Relaxed structures: As2Se3

Sheets with different numbers of (100) layers were taken from layered As2Se3, stacked as in the bulk. Each sheet stands free in vacuum, and its atoms and in-plane lattice relaxed.

A sheet of As2Se3 (C2/m), 3 layers, relaxed in PBE+D3(BJ) (GPAW):
30
Lattice="9.2863 0 0 0 3.7369 0 0 0 31.9529" pbc="T T F"
Se 6.682 0 6.467
As 5.37 1.868 7.596
Se 0.551 1.868 7.708
As 8.32 0 8.702
Se 3.466 0 8.99
Se 6.546 1.868 9.748
As 1.733 1.868 10.04
Se 0.197 0 11.024
As 4.697 0 11.119
Se 3.36 1.868 12.256
Se 7.352 1.868 13.084
As 6.009 0 14.207
Se 1.213 0 14.321
As 8.975 1.868 15.313
Se 4.169 1.868 15.595
Se 7.211 0 16.358
As 2.404 0 16.64
Se 0.88 1.868 17.632
As 5.371 1.868 17.746
Se 4.027 0 18.869
Se 8.02 0 19.697
As 6.683 1.868 20.834
Se 1.897 1.868 20.929
As 0.36 0 21.912
Se 4.833 0 22.205
Se 7.914 1.868 22.963
As 3.06 1.868 23.251
Se 1.542 0 24.245
As 6.01 0 24.357
Se 4.698 1.868 25.486
